Pd5Ag2S (I4mm)

Pd5Ag2S was derived from Pd5Ag2Te (I4mm) by replacing Te by S.

How was it computed?
The geometry is from PBEsol (our DFT code, 420 eV cutoff) under symmetry constraints. Values from the hybrid HSE03+SOC (our DFT code) and the machine-learned potential PET-OMat-S follow a separate relaxation.

Computing times, on virtual CPUs of a shared AMD EPYC server
Method | k-points | One run
PBEsol (our DFT code) | 8×8×8 | 53 s on 1 CPU
r2SCAN (our DFT code) | 8×8×8 | 65 s on 1 CPU
MS-B86bl (VASP) | 8×8×8 | not given
HSE03+SOC (our DFT code) | 7×7×7 | 4.5 min on 16 CPUs
PET-OMat-S | n/a | under 1 s on 1 CPU
One run is the wall time to compute the 8-atom cell from scratch, at fixed geometry with those k-points, plus any analysis of its bands, orbitals and charges, which differs between methods.

The formation energy's elemental references include the S8 molecule. HSE03+SOC tends to make a metal's bands too wide and its moments too large, so a GGA is often nearer to measurement. HSE03 is the screened hybrid HSE with about the range that was first printed for it, which is shorter than HSE06's. The density of states is a broadened average over interpolated bands, and can be 20% or more from the value at the Fermi level itself.

Where are the atoms?
The crystal is tetragonal (I4mm). Its primitive cell in JSON:
{"lattice_angstrom": [[2.6991, 0.0, 4.7828], [2.6991, 0.0, -4.7828], [-2.6991, 4.7828, 0.0]], "species": ["Pd", "Pd", "Pd", "Pd", "Pd", "Ag", "Ag", "S"], "fractional": [[0.9279, 0.9279, 0.0], [0.5342, 0.5342, 0.4244], [0.5342, 0.1098, 0.0], [0.1098, 0.1098, 0.5756], [0.1098, 0.5342, 0.0], [0.5689, 0.0689, 0.5], [0.0689, 0.5689, 0.5], [0.5138, 0.5138, 0.0]]}

What does the calculation predict?
Formation energy (eV/atom): PBEsol gives −0.089, PET-OMat-S gives −0.078
Volume per atom (Å³): PBEsol gives 15.44, HSE03+SOC gives 16.22, PET-OMat-S gives 16.36
Bulk modulus (GPa): PBEsol gives 142, PET-OMat-S gives 111
Density of states at E_F (states/eV per atom): PBEsol gives 0.40, HSE03+SOC gives 0.26

It has no band gap in PBEsol. It has none in HSE03+SOC either.

What is known of its stability?
At 0 K, PBEsol finds no imaginary vibration at the zone centre.